Crystal record: MgCrFe2B4 (Pmmm)

The starting structure is a calculated one, made by putting other elements into a structure from the Materials Project or the Crystallography Open Database and relaxing it with the learned potential PET-OMat.

VASP relaxed the cell in PBEsol, with PBE PAW potentials (B, Mg, Cr_pv, Fe), a 520 eV cutoff, Gaussian smearing of 0.1 eV. That geometry also served for r2SCAN (GPAW). A copy was also relaxed with the machine-learned potential SevenNet-0.

Computing times, on virtual CPUs of a shared AMD EPYC server
Method | k-points | One run
PBEsol (VASP) | 12×12×4 | not given
r2SCAN (GPAW) | 12×12×4 | 17 min on 8 CPUs
RPA@PBEsol (VASP) | n/a | not given
SevenNet-0 | n/a | under 1 s on 1 CPU
PBEsol+DMFT (w2dynamics) | 14×14×6 | not given
One run is the wall time to compute the 8-atom cell from scratch, at fixed geometry with those k-points, plus any analysis of its bands, orbitals and charges, which differs between methods. The RPA's time for a cell covers about twenty starts of its program, on the primitive cell and several k-meshes, which count as one run. DMFT's k-points and times are for primitive cells, which can have fewer atoms, and one run covers its bands and all the iterations of its loop.

The density of states is a broadened average over interpolated bands, and can be 20% or more from the value at the Fermi level itself. Bulk MgCrFe2B4 was computed with parallel spins. At its relaxed geometry under PBEsol, one antiparallel start ends within 15 meV per magnetic atom, so the true order is left open.

The crystal is orthorhombic (Pmmm). Its primitive cell in POSCAR format:
MgCrFe2B4
1.0
2.848 0 0
0 2.9129 0
0 0 8.5551
B Mg Cr Fe
4 1 1 2
Direct
0 0 0.2851
0 0 0.7149
0 0.5 0.3986
0 0.5 0.6014
0 0 0
0.5 0 0.5
0.5 0.5 0.2291
0.5 0.5 0.7709

Property | Method and value
Formation energy (eV/atom) | PBEsol gives −0.382, SevenNet-0 gives −0.430
Spin moment per atom (μB) | PBEsol gives 0.26, r2SCAN gives 0.36
Volume per atom (Å³) | PBEsol gives 8.87, SevenNet-0 gives 8.81
Bulk modulus (GPa) | SevenNet-0 gives 329
Density of states at E_F (states/eV per atom) | PBEsol gives 0.40, r2SCAN gives 0.32

It has no band gap in PBEsol, and the states at the Fermi level are mainly Fe d and Cr d. The hybrid HISS in our DFT code has no result, as its electronic state failed the program's own checks. The hybrid HSE06 in our DFT code has no result, as its electronic state failed the program's own checks. Dynamical mean-field theory (PBEsol+DMFT in w2dynamics; U = 4.5 eV and J = 0.7 eV on Cr d; U = 6.6 eV and J = 0.82 eV on Fe d) describes the paramagnet at 600 K. Such results depend on U and J. The paramagnet is a metal whose quasiparticles are damped, so its mass enhancement is rough. It has a mass enhancement of 1.9 and no large unscreened d moment.

At 0 K, PBEsol in our DFT code finds no imaginary vibration at the zone centre. The RPA's numerical error is about 5 meV per atom in a crystal with a clear gap and 15 in one without (40 in a magnetic metal), or at times three times that, so it doesn't resolve smaller differences. Its formation energies count from magnetic elements whose own energies can be 0.1 to 0.2 eV per atom off. In RPA@PBEsol (VASP), at the PBEsol geometry and so with some strain energy, this crystal's formation energy from the elements is −0.271 eV/atom.